Relaxed structures: PbSiCSn

In PbSiCSn, every Si atom was replaced by Ti, V or Ta. Each began in the structure of PbSiCSn, and the atoms and the lattice relaxed within its symmetry.

PbSiCSn (P3m1), unstable to distortion according to a learned potential, relaxed in PBE (GPAW):
{"group": "P3m1", "cell": {"a": 3.476, "c": 8.634}, "sites": [["C", "1b", "1/3", "2/3", 0.8441], ["Pb", "1c", "2/3", "1/3", 0.3202], ["Si", "1b", "1/3", "2/3", 0.6353], ["Sn", "1c", "2/3", "1/3", 0.9505]]}

PbVCSn (P3m1), spin-polarized, unstable to distortion according to a learned potential, relaxed in PBE (GPAW) (doubtful):
{"group": "P3m1", "cell": {"a": 3.508, "c": 7.932}, "sites": [["C", "1b", "1/3", "2/3", 0.852], ["Pb", "1c", "2/3", "1/3", 0.339], ["Sn", "1c", "2/3", "1/3", 0.9486], ["V", "1b", "1/3", "2/3", 0.6103]]}

PbVCSn (P3m1), held on the lattice of PbSiCSn, spin-polarized, relaxed in PBE (GPAW) (doubtful):
{"group": "P3m1", "cell": {"a": 3.476, "c": 8.634}, "sites": [["C", "1b", "1/3", "2/3", 0.835], ["Pb", "1c", "2/3", "1/3", 0.3507], ["Sn", "1c", "2/3", "1/3", 0.9431], ["V", "1b", "1/3", "2/3", 0.6212]]}
